Crystal record: WSO6 (Cmmm)

WSO6 was modelled from WMoO6 (Cmmm; itself made from WO3 by substitution) by replacing Mo by S.

Method
r2SCAN: meta-GGA DFT (VASP), gave the structure
PBE0@PBE: hybrid DFT (GPAW), at the r2SCAN geometry
PBEsol: plane-wave DFT (VASP), relaxed for itself

Computing times, on virtual CPUs of a shared Intel Xeon server
Method | k-points | One run
r2SCAN (VASP) | 4×4×3 | not given
PBEsol (VASP) | 4×4×3 | not given
TPSS (VASP) | 4×4×3 | not given
PBE0@PBE (GPAW) | 2×2×2 | 3.2 min on 6 CPUs
One run is the wall time to compute the 24-atom cell from scratch, at fixed geometry with those k-points, plus any analysis of its bands, orbitals and charges, which differs between methods.

A machine-learned potential finds that this structure, once disturbed, distorts and gains at least 201 meV per atom. Spin-orbit coupling is left out of the properties listed below, though the crystal holds W. The formation energy's elemental references include the S8 molecule.

Structure
data_WSO6
_symmetry_space_group_name_H-M 'Cmmm'
_symmetry_Int_Tables_number 65
_cell_length_a 6.944
_cell_length_b 11.718
_cell_length_c 7.018
_cell_angle_alpha 90
_cell_angle_beta 90
_cell_angle_gamma 90
loop_
_atom_site_label
_atom_site_fract_x
_atom_site_fract_y
_atom_site_fract_z
O1 0.3063 0.1163 0
O2 0 0.199 0
O3 0 0.5 0.2663
O4 0.25 0.25 0.2306
O5 0.3348 0.0963 0.5
O6 0 0.1926 0.5
S1 0.25 0.25 0
S2 0 0.5 0.5
W1 0 0.5 0
W2 0.25 0.25 0.5

Properties
Property | r2SCAN | PBE0@PBE | PBEsol
Band gap (eV) | 1.32 | 3.52 | 0.96
Formation energy (eV/atom) | −1.286 | n/a | −1.314
Volume per atom (Å³) | 11.90 | n/a | 11.94
Harmonic-mean electron mass (m_e) | 0.553 | n/a | 0.559

In r2SCAN the gap is direct; the valence edge is mainly O p; the conduction edge is mainly O p, W d and S s.

Stability
At 0 K, the machine-learned potential MACE-MPA-0 finds it unstable, with imaginary vibration at the zone centre (down to 480i cm⁻¹).